Relaxed structures: Sn4GeSe10

In Sn4GeSe10, one Sn atom in 12 (site 2 of 2) was replaced by V or In. All runs used one cell of 45 atoms, in which the atoms and the lattice relaxed.

Sn4GeSe10 (P-3m1), relaxed in r2SCAN+D3(BJ) (our DFT code):
{"group": "P-3m1", "cell": {"a": 3.781, "c": 31.013}, "sites": [["Ge", "1a", 0, 0, 0], ["Se", "2d", "1/3", "2/3", 0.1444], ["Se", "2d", "1/3", "2/3", 0.3473], ["Se", "2d", "1/3", "2/3", 0.5503], ["Se", "2d", "1/3", "2/3", 0.7532], ["Se", "2d", "1/3", "2/3", 0.9535], ["Sn", "2c", 0, 0, 0.1956], ["Sn", "2c", 0, 0, 0.3985]]}

Sn4GeSe10 (P-3m1), relaxed in rVV10 (our DFT code):
{"group": "P-3m1", "cell": {"a": 3.903, "c": 29.862}, "sites": [["Ge", "1a", 0, 0, 0], ["Se", "2d", "1/3", "2/3", 0.1389], ["Se", "2d", "1/3", "2/3", 0.3435], ["Se", "2d", "1/3", "2/3", 0.5479], ["Se", "2d", "1/3", "2/3", 0.7523], ["Se", "2d", "1/3", "2/3", 0.9504], ["Sn", "2c", 0, 0, 0.1934], ["Sn", "2c", 0, 0, 0.3978]]}

Sn4GeSe10 (P-3m1), relaxed in HSE06+D3(BJ) (our DFT code):
{"group": "P-3m1", "cell": {"a": 3.736, "c": 29.77}, "sites": [["Ge", "1a", 0, 0, 0], ["Se", "2d", "1/3", "2/3", 0.1429], ["Se", "2d", "1/3", "2/3", 0.3456], ["Se", "2d", "1/3", "2/3", 0.5482], ["Se", "2d", "1/3", "2/3", 0.751], ["Se", "2d", "1/3", "2/3", 0.9521], ["Sn", "2c", 0, 0, 0.1959], ["Sn", "2c", 0, 0, 0.3987]]}

Sn4GeSe10 (P-3m1), relaxed in LDA (CP2K):
{"group": "P-3m1", "cell": {"a": 3.767, "c": 29.303}, "sites": [["Ge", "1a", 0, 0, 0], ["Se", "2d", "1/3", "2/3", 0.1395], ["Se", "2d", "1/3", "2/3", 0.3441], ["Se", "2d", "1/3", "2/3", 0.548], ["Se", "2d", "1/3", "2/3", 0.7525], ["Se", "2d", "1/3", "2/3", 0.9509], ["Sn", "2c", 0, 0, 0.1935], ["Sn", "2c", 0, 0, 0.3981]]}

V substituting for Sn (site 2 of 2) in Sn4GeSe10 (P-3m1), 1 in 12, relaxed in r2SCAN+D3(BJ) (our DFT code):
{"group": "P31m", "cell": {"a": 6.531, "c": 30.804}, "sites": [["Ge", "1a", 0, 0, 0.9995], ["Ge", "2b", "1/3", "2/3", 0.9995], ["Se", "3c", 0, 0.3156, 0.5509], ["Se", "3c", 0, 0.3331, 0.35], ["Se", "3c", 0, 0.3333, 0.1455], ["Se", "3c", 0, 0.3335, 0.9526], ["Se", "3c", 0, 0.335, 0.7503], ["Se", "3c", 0, 0.6664, 0.4534], ["Se", "3c", 0, 0.6666, 0.2488], ["Se", "3c", 0, 0.6668, 0.0464], ["Se", "3c", 0, 0.6679, 0.8537], ["Se", "3c", 0, 0.703, 0.6483], ["Sn", "1a", 0, 0, 0.1971], ["Sn", "1a", 0, 0, 0.4017], ["Sn", "1a", 0, 0, 0.8016], ["Sn", "2b", "1/3", "2/3", 0.1971], ["Sn", "2b", "1/3", "2/3", 0.4017], ["Sn", "2b", "1/3", "2/3", 0.605], ["Sn", "2b", "1/3", "2/3", 0.8023], ["V", "1a", 0, 0, 0.5893]]}

V substituting for Sn (site 2 of 2) in Sn4GeSe10 (P-3m1), 1 in 12, relaxed in rVV10 (our DFT code):
{"group": "P31m", "cell": {"a": 6.741, "c": 29.651}, "sites": [["Ge", "1a", 0, 0, 0.9989], ["Ge", "2b", "1/3", "2/3", 0.9987], ["Se", "3c", 0, 0.3082, 0.5498], ["Se", "3c", 0, 0.3321, 0.3462], ["Se", "3c", 0, 0.3333, 0.1397], ["Se", "3c", 0, 0.3336, 0.9487], ["Se", "3c", 0, 0.3362, 0.7493], ["Se", "3c", 0, 0.6651, 0.4558], ["Se", "3c", 0, 0.6666, 0.2495], ["Se", "3c", 0, 0.6671, 0.0488], ["Se", "3c", 0, 0.6688, 0.8592], ["Se", "3c", 0, 0.7069, 0.6527], ["Sn", "1a", 0, 0, 0.1947], ["Sn", "1a", 0, 0, 0.4014], ["Sn", "1a", 0, 0, 0.8032], ["Sn", "2b", "1/3", "2/3", 0.1947], ["Sn", "2b", "1/3", "2/3", 0.4009], ["Sn", "2b", "1/3", "2/3", 0.6077], ["Sn", "2b", "1/3", "2/3", 0.8044], ["V", "1a", 0, 0, 0.59]]}

V substituting for Sn (site 2 of 2) in Sn4GeSe10 (P-3m1), 1 in 12, relaxed in LDA (CP2K):
{"group": "P31m", "cell": {"a": 6.522, "c": 28.751}, "sites": [["Ge", "1a", 0, 0, 0.9986], ["Ge", "2b", "1/3", "2/3", 0.9985], ["Se", "3c", 0, 0.3103, 0.5492], ["Se", "3c", 0, 0.3325, 0.3471], ["Se", "3c", 0, 0.3334, 0.1396], ["Se", "3c", 0, 0.3335, 0.9486], ["Se", "3c", 0, 0.3359, 0.7488], ["Se", "3c", 0, 0.6655, 0.4571], ["Se", "3c", 0, 0.6667, 0.2497], ["Se", "3c", 0, 0.667, 0.0486], ["Se", "3c", 0, 0.6687, 0.859], ["Se", "3c", 0, 0.7046, 0.6522], ["Sn", "1a", 0, 0, 0.1947], ["Sn", "1a", 0, 0, 0.4024], ["Sn", "1a", 0, 0, 0.8029], ["Sn", "2b", "1/3", "2/3", 0.1947], ["Sn", "2b", "1/3", "2/3", 0.402], ["Sn", "2b", "1/3", "2/3", 0.6058], ["Sn", "2b", "1/3", "2/3", 0.8041], ["V", "1a", 0, 0, 0.5916]]}

In substituting for Sn (site 2 of 2) in Sn4GeSe10 (P-3m1), 1 in 12, relaxed in r2SCAN+D3(BJ) (our DFT code):
{"group": "P31m", "cell": {"a": 6.542, "c": 30.983}, "sites": [["Ge", "1a", 0, 0, 0.9997], ["Ge", "2b", "1/3", "2/3", 0.9997], ["In", "1a", 0, 0, 0.6016], ["Se", "3c", 0, 0.3327, 0.7534], ["Se", "3c", 0, 0.3333, 0.9531], ["Se", "3c", 0, 0.3333, 0.1442], ["Se", "3c", 0, 0.3339, 0.347], ["Se", "3c", 0, 0.3388, 0.5498], ["Se", "3c", 0, 0.6614, 0.6537], ["Se", "3c", 0, 0.6662, 0.8561], ["Se", "3c", 0, 0.6666, 0.0463], ["Se", "3c", 0, 0.6667, 0.2468], ["Se", "3c", 0, 0.6674, 0.4497], ["Sn", "1a", 0, 0, 0.1955], ["Sn", "1a", 0, 0, 0.3982], ["Sn", "1a", 0, 0, 0.8049], ["Sn", "2b", "1/3", "2/3", 0.1955], ["Sn", "2b", "1/3", "2/3", 0.3985], ["Sn", "2b", "1/3", "2/3", 0.6017], ["Sn", "2b", "1/3", "2/3", 0.8046]]}

In substituting for Sn (site 2 of 2) in Sn4GeSe10 (P-3m1), 1 in 12, relaxed in rVV10 (our DFT code) (doubtful: it relaxed to a cell whose proportions differ from the given one's by over 8%):
{"group": "P31m", "cell": {"a": 6.797, "c": 29.199}, "sites": [["Ge", "1a", 0, 0, 0.9983], ["Ge", "2b", "1/3", "2/3", 0.9984], ["In", "1a", 0, 0, 0.603], ["Se", "3c", 0, 0.3323, 0.7496], ["Se", "3c", 0, 0.3329, 0.9479], ["Se", "3c", 0, 0.3333, 0.1377], ["Se", "3c", 0, 0.3345, 0.3448], ["Se", "3c", 0, 0.3374, 0.5482], ["Se", "3c", 0, 0.6628, 0.6582], ["Se", "3c", 0, 0.6661, 0.8607], ["Se", "3c", 0, 0.6667, 0.0488], ["Se", "3c", 0, 0.6668, 0.2486], ["Se", "3c", 0, 0.6682, 0.4556], ["Sn", "1a", 0, 0, 0.1934], ["Sn", "1a", 0, 0, 0.4], ["Sn", "1a", 0, 0, 0.8048], ["Sn", "2b", "1/3", "2/3", 0.1934], ["Sn", "2b", "1/3", "2/3", 0.4005], ["Sn", "2b", "1/3", "2/3", 0.6031], ["Sn", "2b", "1/3", "2/3", 0.8046]]}

In substituting for Sn (site 2 of 2) in Sn4GeSe10 (P-3m1), 1 in 12, relaxed in HSE06+D3(BJ) (our DFT code):
{"group": "P31m", "cell": {"a": 6.457, "c": 29.837}, "sites": [["Ge", "1a", 0, 0, 0.9997], ["Ge", "2b", "1/3", "2/3", 0.9997], ["In", "1a", 0, 0, 0.6016], ["Se", "3c", 0, 0.332, 0.7511], ["Se", "3c", 0, 0.3332, 0.9518], ["Se", "3c", 0, 0.3334, 0.1427], ["Se", "3c", 0, 0.3343, 0.3454], ["Se", "3c", 0, 0.3388, 0.5478], ["Se", "3c", 0, 0.6616, 0.6556], ["Se", "3c", 0, 0.6657, 0.8575], ["Se", "3c", 0, 0.6665, 0.0476], ["Se", "3c", 0, 0.6668, 0.2489], ["Se", "3c", 0, 0.6681, 0.4517], ["Sn", "1a", 0, 0, 0.1958], ["Sn", "1a", 0, 0, 0.3982], ["Sn", "1a", 0, 0, 0.8046], ["Sn", "2b", "1/3", "2/3", 0.1958], ["Sn", "2b", "1/3", "2/3", 0.3987], ["Sn", "2b", "1/3", "2/3", 0.6017], ["Sn", "2b", "1/3", "2/3", 0.8041]]}

In substituting for Sn (site 2 of 2) in Sn4GeSe10 (P-3m1), 1 in 12, relaxed in LDA (CP2K) (doubtful: it relaxed to a cell whose proportions differ from the given one's by over 8%):
{"group": "P31m", "cell": {"a": 6.571, "c": 28.35}, "sites": [["Ge", "1a", 0, 0, 0.9976], ["Ge", "2b", "1/3", "2/3", 0.9976], ["In", "1a", 0, 0, 0.6035], ["Se", "3c", 0, 0.3325, 0.7489], ["Se", "3c", 0, 0.3329, 0.9472], ["Se", "3c", 0, 0.3334, 0.1373], ["Se", "3c", 0, 0.3346, 0.3456], ["Se", "3c", 0, 0.3381, 0.5486], ["Se", "3c", 0, 0.6625, 0.6591], ["Se", "3c", 0, 0.6662, 0.8603], ["Se", "3c", 0, 0.6668, 0.2485], ["Se", "3c", 0, 0.6669, 0.048], ["Se", "3c", 0, 0.6682, 0.4566], ["Sn", "1a", 0, 0, 0.1931], ["Sn", "1a", 0, 0, 0.401], ["Sn", "1a", 0, 0, 0.8043], ["Sn", "2b", "1/3", "2/3", 0.1931], ["Sn", "2b", "1/3", "2/3", 0.4015], ["Sn", "2b", "1/3", "2/3", 0.6037], ["Sn", "2b", "1/3", "2/3", 0.8042]]}
